Crystal record: GeSc2TeS3 (Imm2)

GeSc2TeS3 was built from GeSb2Te4 (I-4m2) by replacing Sb by Sc, then replacing 75% of the Te by S in an ordered pattern.

Structure relaxed by LDA in the program GPAW. Relaxed separately: the machine-learned potential MACE-MPA-0.

Computing times, on virtual CPUs of a shared server
Method | k-points | One run
LDA (GPAW) | 6×6×6 | 1.9 min on 2 CPUs
MACE-MPA-0 | n/a | under 1 s on 1 CPU
One run is the wall time to compute the 7-atom cell from scratch, at fixed geometry with those k-points, plus any analysis of its bands, orbitals and charges, which differs between methods.

A machine-learned potential finds that this structure, once disturbed, distorts and gains at least 19 meV per atom. The formation energy's elemental references include the S8 molecule.

The crystal is orthorhombic, Imm2 (No. 44), with a = 5.317 Å, b = 5.375 Å, c = 10.375 Å. Its sites are Ge 2a (0, 0, 0.9741); Sc 2a (0, 0, 0.4902), 2b (0, 1/2, 0.2459); S 2b (0, 1/2, 0.0067), 2a (0, 0, 0.7460), 2a (0, 0, 0.2587); Te 2b (1/2, 0, 0.0284). Ge has 4 S at 2.37 to 2.95 and 2 Te at 2.72 Å.

At 0 K, MACE-MPA-0 finds it unstable, with imaginary vibration at the zone centre (down to 83i cm⁻¹).

Property | Method and value
Formation energy (eV/atom) | LDA gives −1.261, MACE-MPA-0 gives −1.118
Volume per atom (Å³) | LDA gives 21.18, MACE-MPA-0 gives 23.35

It has no band gap in LDA.